HfV5W2 (I4/mmm)

HfV5W2 was built from TiV5W2 (I4/mmm) by replacing Ti by Hf.

r2SCAN: meta-GGA DFT, gave the structure
HSE06: hybrid DFT, relaxed for itself

Computing times, on virtual CPUs of a shared AMD EPYC server
Method | k-points | One run
r2SCAN | 10×10×10 | 74 s on 1 CPU
r2SCAN+SOC | 10×10×10 | 1.8 min on 2 CPUs
HSE06 | 8×8×8 | 54 s on 8 CPUs
HISS | 8×8×8 | 66 s on 8 CPUs
One run is the wall time to compute the 8-atom cell from scratch, at fixed geometry with those k-points, plus any analysis of its bands, orbitals and charges, which differs between methods.

The resistivity is only the part that phonons cause in a perfect, ordered crystal, by the Boltzmann equation with harmonic phonons and no thermal expansion. In tests, half of 74 compounds measured 1.1 to 2 times r2SCAN's value, or 1.2 to 2.1 times PBEsol's, in part from their defects. A quarter measured more, carbides often several times as much, and a few about a third less than was computed. Spin-orbit coupling is left out, and can matter with Hf or W: in tests with Ta, W, Re, Ir and Pt, leaving it out put the resistivity 4 to 36% low. With a mean free path under about 3 nm a real metal's resistivity begins to saturate. That is left out, and may be why PBEsol puts titanium's and vanadium's about 25% high. Vanadium's is 60% high in r2SCAN, which makes its coupling too strong. The mean over directions is the inverse of the mean conductivity, and is near a polycrystal's value. HSE06 tends to make a metal's bands too wide and its moments too large, so a GGA is often nearer to measurement.

The crystal is tetragonal (I4/mmm). Its primitive cell in POSCAR format:
HfV5W2
1.0
-3.1026 3.1026 3.0828
3.1026 -3.1026 3.0828
3.1026 3.1026 -3.0828
Hf V W
1 5 2
Direct
0 0 0
0.5 0.5 0
0.5 0.5 0.5
0.5 0 0
0 0 0.5
0 0.5 0
0.5 0 0.5
0 0.5 0.5

Formation energy (eV/atom): r2SCAN gives 0.082, HSE06 gives 0.118
Volume per atom (Å³): r2SCAN gives 14.84, HSE06 gives 14.74
Resistivity from phonons at 300 K (mean over directions), in μΩ cm: r2SCAN gives 25.4

It has no band gap in r2SCAN, and the states at the Fermi level are mainly V d. It has none in HSE06 or HISS either.

At 0 K, r2SCAN finds no imaginary vibration in a supercell of 64 atoms. In r2SCAN it is unstable against its elements.